Relaxed structures: Co3Al3Si4

In Co3Al3Si4, one Al atom in 12 was replaced by Zn or Sn. All runs used one cell of 40 atoms, in which the atoms and the lattice relaxed.

Co3Al3Si4 (Im-3m), relaxed in r2SCAN:
{"group": "Im-3m", "cell": {"a": 8.037}, "sites": [["Al", "12d", 0, 0.25, 0.5], ["Co", "12e", 0, 0, 0.3348], ["Si", "16f", 0.1609, 0.1609, 0.1609]]}

Co3Al3Si4 (Im-3m), relaxed in PBEsol:
{"group": "Im-3m", "cell": {"a": 8.035}, "sites": [["Al", "12d", 0, 0.25, 0.5], ["Co", "12e", 0, 0, 0.3351], ["Si", "16f", 0.1611, 0.1611, 0.1611]]}

Zn substituting for Al in Co3Al3Si4 (Im-3m), 1 in 12, relaxed in r2SCAN:
{"group": "P-4m2", "cell": {"a": 8.033, "c": 8.049}, "sites": [["Al", "1a", 0, 0, 0], ["Al", "1b", 0.5, 0.5, 0], ["Al", "1c", 0.5, 0.5, 0.5], ["Al", "4j", 0, 0.2481, 0.7432], ["Al", "4k", 0.25, 0.5, 0.749], ["Co", "2g", 0, 0.5, 0.5817], ["Co", "2g", 0, 0.5, 0.9109], ["Co", "4j", 0, 0.1666, 0.2465], ["Co", "4k", 0.335, 0.5, 0.2493], ["Si", "8l", 0.1606, 0.3395, 0.0865], ["Si", "8l", 0.1613, 0.3387, 0.408], ["Zn", "1d", 0, 0, 0.5]]}

Zn substituting for Al in Co3Al3Si4 (Im-3m), 1 in 12, relaxed in PBEsol:
{"group": "P-4m2", "cell": {"a": 8.029, "c": 8.045}, "sites": [["Al", "1a", 0, 0, 0], ["Al", "1b", 0.5, 0.5, 0], ["Al", "1c", 0.5, 0.5, 0.5], ["Al", "4j", 0, 0.2479, 0.7434], ["Al", "4k", 0.2499, 0.5, 0.7492], ["Co", "2g", 0, 0.5, 0.5826], ["Co", "2g", 0, 0.5, 0.911], ["Co", "4j", 0, 0.1663, 0.2467], ["Co", "4k", 0.3353, 0.5, 0.2494], ["Si", "8l", 0.1609, 0.3392, 0.0867], ["Si", "8l", 0.1614, 0.3384, 0.4089], ["Zn", "1d", 0, 0, 0.5]]}

Sn substituting for Al in Co3Al3Si4 (Im-3m), 1 in 12, relaxed in r2SCAN:
{"group": "P-4m2", "cell": {"a": 8.068, "c": 8.089}, "sites": [["Al", "1a", 0, 0, 0], ["Al", "1b", 0.5, 0.5, 0], ["Al", "1c", 0.5, 0.5, 0.5], ["Al", "4j", 0, 0.2522, 0.7607], ["Al", "4k", 0.2498, 0.5, 0.7496], ["Co", "2g", 0, 0.5, 0.5855], ["Co", "2g", 0, 0.5, 0.9171], ["Co", "4j", 0, 0.1693, 0.246], ["Co", "4k", 0.336, 0.5, 0.2497], ["Si", "8l", 0.1623, 0.3404, 0.0891], ["Si", "8l", 0.1627, 0.3417, 0.4108], ["Sn", "1d", 0, 0, 0.5]]}

Sn substituting for Al in Co3Al3Si4 (Im-3m), 1 in 12, relaxed in PBEsol:
{"group": "P-4m2", "cell": {"a": 8.064, "c": 8.085}, "sites": [["Al", "1a", 0, 0, 0], ["Al", "1b", 0.5, 0.5, 0], ["Al", "1c", 0.5, 0.5, 0.5], ["Al", "4j", 0, 0.2521, 0.7595], ["Al", "4k", 0.2498, 0.5, 0.7497], ["Co", "2g", 0, 0.5, 0.5857], ["Co", "2g", 0, 0.5, 0.9165], ["Co", "4j", 0, 0.1688, 0.246], ["Co", "4k", 0.3363, 0.5, 0.2498], ["Si", "8l", 0.1625, 0.3401, 0.0888], ["Si", "8l", 0.1628, 0.3412, 0.411], ["Sn", "1d", 0, 0, 0.5]]}
